Hexagonal NbTiSi2 from first principles

This crystal was built from WTiSi2 (Pmm2; itself made from TiSi by substitution) by replacing W by Nb.

Structure relaxed by PBE in the program GPAW. Relaxed separately: the machine-learned potential PET-MAD-S 1.6 and SCAN (VASP).

Computing times, on virtual CPUs of a shared server
Method | k-points | One run
PBE (GPAW) | 5×13×13 | 85 s on 2 CPUs
SCAN (VASP) | 5×13×13 | not given
PET-MAD-S 1.6 | n/a | under 1 s on 1 CPU
One run is the wall time to compute the 4-atom cell from scratch, at fixed geometry with those k-points, plus any analysis of its bands, orbitals and charges, which differs between methods.

The density of states is a broadened average over interpolated bands, and can be 20% or more from the value at the Fermi level itself. The Fermi velocity is from interpolated bands, which at times puts it 10 to 20% too low.

The crystal is hexagonal (P-6m2). Its primitive cell in fractional coordinates:
a, b, c = 8.339, 2.941, 2.941 Å; α, β, γ = 60°, 90°, 90°
Si 0.2471 0.6341 0.6341
Si 0.7529 0.6341 0.6341
Ti 0 0.9674 0.9674
Nb 0.5 0.9674 0.9674

Formation energy (eV/atom): PBE gives −0.402, PET-MAD-S 1.6 gives −0.377, SCAN gives −0.387
Volume per atom (Å³): PBE gives 15.61, PET-MAD-S 1.6 gives 15.47, SCAN gives 15.38
Density of states at E_F (states/eV per atom): PBE gives 0.49, SCAN gives 0.41
Highest phonon at Γ (cm⁻¹): PET-MAD-S 1.6 gives 416
Mean Fermi velocity (10⁵ m/s): PBE gives 5.7, SCAN gives 6.5

It has no band gap in PBE, and the states at the Fermi level are mainly Ti d and Nb d.

At 0 K, PET-MAD-S 1.6 finds almost no stiffness against one strain.